Ti8LiPtCu2 (C2/m)

This crystal was derived from Zr4PdCu (Cmmm) by replacing Pd by Li, then replacing Zr by Ti, then replacing 50% of the Li by Pt in an ordered pattern.

We optimised the atoms and lattice with plane-wave r2SCAN, keeping the symmetry. For comparison we relaxed it with the hybrid HSE06 and PBEsol.

Computing times, on virtual CPUs of a shared AMD EPYC server
Method | k-points | One run
r2SCAN | 6×6×6 | 1.8 min on 1 CPU
PBEsol | 6×6×6 | 70 s on 1 CPU
r2SCAN+SOC | 6×6×6 | 2.3 min on 6 CPUs
HSE06 | 6×6×6 | 1.7 min on 8 CPUs
One run is the wall time to compute the 12-atom cell from scratch, at fixed geometry with those k-points, plus any analysis of its bands, orbitals and charges, which differs between methods.

HSE06 tends to make a metal's bands too wide and its moments too large, so a GGA is often nearer to measurement. The density of states is a broadened average over interpolated bands, and can be 20% or more from the value at the Fermi level itself.

The crystal is monoclinic (C2/m). Its primitive cell in extended XYZ format, in Å:
12
Lattice="4.2086 0.0058 4.2158 -4.2086 -0.0058 4.2158 2.0967 -5.261 0" pbc="T T T"
Cu 2.104 0.003 2.108
Cu -2.104 -0.003 2.108
Ti -2.099 -1.715 4.216
Ti 2.092 -1.712 4.216
Ti 0.004 -3.549 4.216
Ti 4.196 -3.546 4.216
Ti 2.103 -3.552 2.118
Ti 2.103 -3.552 6.313
Ti -0.006 -1.709 6.313
Ti -0.006 -1.709 2.118
Pt 0 0 0
Li 0 0 4.216

At 0 K, r2SCAN finds no imaginary vibration at the zone centre, though HSE06 finds it unstable, with imaginary vibration at the zone centre (down to 62i cm⁻¹).

Formation energy (eV/atom): r2SCAN gives −0.205, HSE06 gives −0.204, PBEsol gives −0.195
Volume per atom (Å³): r2SCAN gives 15.57, HSE06 gives 15.64, PBEsol gives 15.18
Bulk modulus (GPa): PBEsol gives 127
Density of states within 0.4 eV of E_F (states/eV per atom): r2SCAN gives 0.71, HSE06 gives 0.45, PBEsol gives 0.78
Shear modulus (GPa): PBEsol gives 50
Debye temperature from elasticity (K): PBEsol gives 373

It has no band gap in r2SCAN, and the states at the Fermi level are mainly Ti d. It has none in HSE06 either.